Relaxed structures: Sc3InN4

Hydrostatic pressure was applied to Sc3InN4. The atoms and the lattice relaxed at each pressure.

Sc3InN4 (C2/m), at 1.5 GPa, relaxed in PBE (VASP):
{"group": "C2/m", "cell": {"a": 10.651, "b": 3.231, "c": 5.577, "beta": 99.75}, "sites": [["In", "2c", 0, 0, 0.5], ["N", "4i", 0.1268, 0, 0.886], ["N", "4i", 0.1311, 0.5, 0.3692], ["Sc", "2b", 0, 0.5, 0], ["Sc", "4i", 0.2496, 0, 0.2489]]}

Sc3InN4 (C2/m), at 3 GPa, relaxed in PBE (VASP):
{"group": "C2/m", "cell": {"a": 10.624, "b": 3.223, "c": 5.563, "beta": 99.75}, "sites": [["In", "2c", 0, 0, 0.5], ["N", "4i", 0.1268, 0, 0.886], ["N", "4i", 0.1311, 0.5, 0.3693], ["Sc", "2b", 0, 0.5, 0], ["Sc", "4i", 0.2497, 0, 0.249]]}

Sc3InN4 (C2/m), at 4.5 GPa, relaxed in PBE (VASP):
{"group": "C2/m", "cell": {"a": 10.598, "b": 3.215, "c": 5.549, "beta": 99.75}, "sites": [["In", "2c", 0, 0, 0.5], ["N", "4i", 0.1267, 0, 0.886], ["N", "4i", 0.1311, 0.5, 0.3693], ["Sc", "2b", 0, 0.5, 0], ["Sc", "4i", 0.2498, 0, 0.249]]}

Sc3InN4 (C2/m), at 6 GPa, relaxed in PBE (VASP):
{"group": "C2/m", "cell": {"a": 10.572, "b": 3.208, "c": 5.536, "beta": 99.76}, "sites": [["In", "2c", 0, 0, 0.5], ["N", "4i", 0.1267, 0, 0.8859], ["N", "4i", 0.1311, 0.5, 0.3693], ["Sc", "2b", 0, 0.5, 0], ["Sc", "4i", 0.2499, 0, 0.2491]]}
